Relaxed structures: Ti2In5

In Ti2In5, one In atom in 20 (site 2 of 2) was replaced by Mg or Cd. All runs used one cell of 28 atoms, in which the atoms and the lattice relaxed.

Ti2In5 (P4/mbm), relaxed in optPBE-vdW (VASP):
{"group": "P4/mbm", "cell": {"a": 10.139, "c": 3.023}, "sites": [["In", "2c", 0, 0.5, 0.5], ["In", "8j", 0.0645, 0.2073, 0.5], ["Ti", "4g", 0.1786, 0.6786, 0]]}

Ti2In5 (P4/mbm), relaxed in r2SCAN+rVV10 (our DFT code):
{"group": "P4/mbm", "cell": {"a": 9.977, "c": 2.978}, "sites": [["In", "2c", 0, 0.5, 0.5], ["In", "8j", 0.0635, 0.2073, 0.5], ["Ti", "4g", 0.1791, 0.6791, 0]]}

Mg substituting for In (site 2 of 2) in Ti2In5 (P4/mbm), 1 in 20, relaxed in r2SCAN (our DFT code):
28
Lattice="0 0 5.967 10.0779 -0.0295 0 -0.0294 10.0056 0" pbc="T T T"
Ti 1.784 6.788 0.006
Ti 6.826 8.199 0
In 7.998 0.638 1.492
Mg 0.614 2.034 1.492
In 5.661 2.924 1.492
In 2.884 4.303 1.492
In -0.014 4.946 1.492
In 7.121 5.635 1.492
In 4.364 7.055 1.492
In 9.425 7.892 1.492
In 2.076 9.398 1.492
In 5.037 9.989 1.492
Ti 3.259 1.776 2.99
Ti 8.229 3.205 2.99
Ti 1.784 6.788 2.977
Ti 6.826 8.199 2.983
In 7.995 0.628 4.475
In 0.65 2.087 4.475
In 5.662 2.919 4.475
In 2.923 4.354 4.475
In 10.054 4.978 4.475
In 7.124 5.633 4.475
In 4.377 7.061 4.475
In 9.417 7.913 4.475
In 2.069 9.367 4.475
In 5.014 9.982 4.475
Ti 3.259 1.776 5.961
Ti 8.229 3.205 5.961

Mg substituting for In (site 2 of 2) in Ti2In5 (P4/mbm), 1 in 20, relaxed in PBEsol (our DFT code):
28
Lattice="0 0 5.9304 9.9775 -0.0286 0 -0.0286 9.8996 0" pbc="T T T"
Ti 1.766 6.714 0.008
Ti 6.758 8.114 0.001
In 7.919 0.632 1.483
Mg 0.608 2.007 1.483
In 5.604 2.898 1.483
In 2.86 4.26 1.483
In -0.014 4.895 1.483
In 7.049 5.576 1.483
In 4.323 6.975 1.483
In 9.332 7.814 1.483
In 2.057 9.296 1.483
In 4.987 9.883 1.483
Ti 3.228 1.755 2.97
Ti 8.147 3.173 2.97
Ti 1.766 6.714 2.957
Ti 6.758 8.114 2.964
In 7.917 0.622 4.448
In 0.641 2.06 4.448
In 5.605 2.893 4.448
In 2.897 4.308 4.448
In 9.954 4.926 4.448
In 7.05 5.575 4.448
In 4.333 6.982 4.448
In 9.326 7.836 4.448
In 2.047 9.267 4.448
In 4.966 9.877 4.448
Ti 3.228 1.755 5.925
Ti 8.147 3.173 5.926

Mg substituting for In (site 2 of 2) in Ti2In5 (P4/mbm), 1 in 20, relaxed in optPBE-vdW (VASP):
28
Lattice="0 0 6.0308 10.1863 -0.0281 0 -0.028 10.1141 0" pbc="T T T"
Ti 1.798 6.858 0.011
Ti 6.898 8.293 0.002
In 8.106 0.653 1.508
Mg 0.629 2.063 1.508
In 5.731 2.956 1.508
In 2.914 4.336 1.508
In -0.013 4.991 1.508
In 7.195 5.704 1.508
In 4.4 7.13 1.508
In 9.522 7.975 1.508
In 2.084 9.51 1.508
In 5.095 10.097 1.508
Ti 3.296 1.79 3.019
Ti 8.324 3.244 3.02
Ti 1.798 6.858 3.005
Ti 6.898 8.293 3.014
In 8.078 0.645 4.523
In 0.664 2.105 4.523
In 5.73 2.955 4.523
In 2.962 4.398 4.523
In 10.163 5.037 4.523
In 7.197 5.702 4.523
In 4.418 7.135 4.523
In 9.513 8.008 4.523
In 2.096 9.456 4.523
In 5.071 10.092 4.523
Ti 3.296 1.79 6.027
Ti 8.324 3.244 6.026

Mg substituting for In (site 2 of 2) in Ti2In5 (P4/mbm), 1 in 20, relaxed in r2SCAN+rVV10 (our DFT code):
28
Lattice="0 0 5.9413 10.033 -0.0282 0 -0.0282 9.9574 0" pbc="T T T"
Ti 1.777 6.755 0.007
Ti 6.795 8.161 0.001
In 5.043 -0.015 1.485
In 7.965 0.634 1.485
Mg 0.611 2.02 1.485
In 5.635 2.916 1.485
In 2.874 4.285 1.485
In -0.013 4.923 1.485
In 7.089 5.608 1.485
In 4.348 7.016 1.485
In 9.385 7.859 1.485
In 2.066 9.352 1.485
Ti 3.244 1.767 2.977
Ti 8.194 3.191 2.978
Ti 1.777 6.755 2.963
Ti 6.795 8.161 2.969
In 7.961 0.623 4.456
In 0.644 2.074 4.456
In 5.635 2.91 4.456
In 2.914 4.335 4.456
In 10.01 4.956 4.456
In 7.09 5.606 4.456
In 4.36 7.023 4.456
In 9.377 7.88 4.456
In 2.056 9.322 4.456
In 4.992 9.934 4.456
Ti 3.244 1.767 5.935
Ti 8.194 3.191 5.934

Mg substituting for In (site 2 of 2) in Ti2In5 (P4/mbm), 1 in 20, relaxed in HSE06 (our DFT code):
28
Lattice="0 0 5.9324 10.1039 -0.028 0 -0.0279 10.0259 0" pbc="T T T"
Ti 1.786 6.798 0.007
Ti 6.842 8.218 0
In 5.081 -0.014 1.483
In 8.016 0.648 1.483
Mg 0.623 2.04 1.483
In 5.684 2.929 1.483
In 2.89 4.306 1.483
In -0.014 4.953 1.483
In 7.144 5.654 1.483
In 4.371 7.072 1.483
In 9.443 7.903 1.483
In 2.088 9.41 1.483
Ti 3.273 1.778 2.975
Ti 8.253 3.218 2.975
Ti 1.786 6.798 2.959
Ti 6.842 8.218 2.966
In 8.009 0.639 4.449
In 0.66 2.093 4.449
In 5.682 2.922 4.449
In 2.928 4.358 4.449
In 10.08 4.992 4.449
In 7.147 5.651 4.449
In 4.383 7.08 4.449
In 9.435 7.931 4.449
In 2.08 9.377 4.449
In 5.028 10.004 4.449
Ti 3.273 1.778 5.924
Ti 8.253 3.218 5.923

Cd substituting for In (site 2 of 2) in Ti2In5 (P4/mbm), 1 in 20, relaxed in r2SCAN (our DFT code):
28
Lattice="0 0 5.9654 10.0543 -0.0093 0 -0.0093 10.0163 0" pbc="T T T"
Ti 1.793 6.802 0.007
Ti 6.823 8.22 0.004
In 5.039 -0.004 1.491
In 7.993 0.647 1.491
Cd 0.628 2.046 1.491
In 5.664 2.928 1.491
In 2.915 4.341 1.491
In 0.005 4.959 1.491
In 7.114 5.647 1.491
In 4.372 7.08 1.491
In 9.411 7.911 1.491
In 2.07 9.413 1.491
Ti 3.242 1.792 2.988
Ti 8.229 3.218 2.99
Ti 1.793 6.802 2.975
Ti 6.823 8.22 2.979
In 7.968 0.637 4.474
In 0.64 2.076 4.474
In 5.658 2.932 4.474
In 2.93 4.369 4.474
In 10.045 5.003 4.474
In 7.115 5.648 4.474
In 4.379 7.081 4.474
In 9.409 7.937 4.474
In 2.082 9.376 4.474
In 5.02 10.009 4.474
Ti 3.242 1.792 5.96
Ti 8.229 3.218 5.958

Cd substituting for In (site 2 of 2) in Ti2In5 (P4/mbm), 1 in 20, relaxed in PBEsol (our DFT code):
28
Lattice="0 0 5.9277 9.9466 -0.0071 0 -0.0071 9.9142 0" pbc="T T T"
Ti 1.775 6.733 0.009
Ti 6.751 8.138 0.005
In 4.984 -0.004 1.482
In 7.916 0.639 1.482
Cd 0.621 2.025 1.482
In 5.603 2.9 1.482
In 2.888 4.297 1.482
In 0.009 4.905 1.482
In 7.038 5.589 1.482
In 4.327 7.006 1.482
In 9.312 7.832 1.482
In 2.041 9.322 1.482
Ti 3.206 1.773 2.968
Ti 8.144 3.186 2.97
Ti 1.775 6.733 2.955
Ti 6.751 8.138 2.959
In 7.883 0.631 4.446
In 0.632 2.053 4.446
In 5.597 2.906 4.446
In 2.903 4.327 4.446
In 9.939 4.957 4.446
In 7.035 5.592 4.446
In 4.334 7.007 4.446
In 9.311 7.863 4.446
In 2.061 9.28 4.446
In 4.968 9.908 4.446
Ti 3.206 1.773 5.923
Ti 8.144 3.186 5.921

Cd substituting for In (site 2 of 2) in Ti2In5 (P4/mbm), 1 in 20, relaxed in optPBE-vdW (VASP):
28
Lattice="0 0 6.0305 10.1698 -0.0104 0 -0.0104 10.1279 0" pbc="T T T"
Ti 1.808 6.873 0.009
Ti 6.898 8.315 0.004
In 8.089 0.661 1.508
Cd 0.642 2.065 1.508
In 5.735 2.961 1.508
In 2.947 4.378 1.508
In 0.002 5.013 1.508
In 7.19 5.716 1.508
In 4.413 7.155 1.508
In 9.513 7.999 1.508
In 2.091 9.513 1.508
In 5.088 10.122 1.508
Ti 3.286 1.806 3.021
Ti 8.325 3.259 3.023
Ti 1.808 6.873 3.006
Ti 6.898 8.315 3.011
In 8.06 0.652 4.523
In 0.656 2.098 4.523
In 5.729 2.967 4.523
In 2.965 4.411 4.523
In 10.159 5.06 4.523
In 7.193 5.719 4.523
In 4.421 7.157 4.523
In 9.51 8.03 4.523
In 2.106 9.471 4.523
In 5.078 10.12 4.523
Ti 3.286 1.806 6.025
Ti 8.325 3.259 6.022

Cd substituting for In (site 2 of 2) in Ti2In5 (P4/mbm), 1 in 20, relaxed in r2SCAN+rVV10 (our DFT code):
28
Lattice="0 0 5.9384 10.0043 -0.0087 0 -0.0087 9.9703 0" pbc="T T T"
Ti 1.785 6.772 0.008
Ti 6.789 8.182 0.004
In 5.013 -0.004 1.485
In 7.957 0.64 1.485
Cd 0.623 2.036 1.485
In 5.634 2.916 1.485
In 2.904 4.324 1.485
In 0.007 4.936 1.485
In 7.078 5.619 1.485
In 4.353 7.046 1.485
In 9.366 7.875 1.485
In 2.056 9.372 1.485
Ti 3.225 1.785 2.974
Ti 8.189 3.203 2.975
Ti 1.785 6.772 2.961
Ti 6.789 8.182 2.965
In 7.931 0.632 4.454
In 0.635 2.065 4.454
In 5.628 2.921 4.454
In 2.918 4.351 4.454
In 9.995 4.982 4.454
In 7.077 5.62 4.454
In 4.359 7.047 4.454
In 9.364 7.903 4.454
In 2.069 9.335 4.454
In 4.995 9.964 4.454
Ti 3.225 1.785 5.934
Ti 8.189 3.203 5.933

Cd substituting for In (site 2 of 2) in Ti2In5 (P4/mbm), 1 in 20, relaxed in HSE06 (our DFT code):
28
Lattice="0 0 5.9312 10.0834 -0.0114 0 -0.0114 10.0372 0" pbc="T T T"
Ti 1.794 6.814 0.006
Ti 6.838 8.236 0.001
In 5.055 -0.006 1.483
In 8.009 0.654 1.483
Cd 0.633 2.046 1.483
In 5.687 2.929 1.483
In 2.915 4.339 1.483
In 0.002 4.967 1.483
In 7.137 5.665 1.483
In 4.376 7.097 1.483
In 9.43 7.92 1.483
In 2.082 9.423 1.483
Ti 3.262 1.794 2.976
Ti 8.25 3.229 2.977
Ti 1.794 6.814 2.96
Ti 6.838 8.236 2.964
In 7.985 0.646 4.448
In 0.651 2.087 4.448
In 5.678 2.933 4.448
In 2.931 4.372 4.448
In 10.07 5.016 4.448
In 7.139 5.663 4.448
In 4.384 7.099 4.448
In 9.428 7.951 4.448
In 2.092 9.388 4.448
In 5.034 10.028 4.448
Ti 3.262 1.794 5.921
Ti 8.25 3.229 5.92
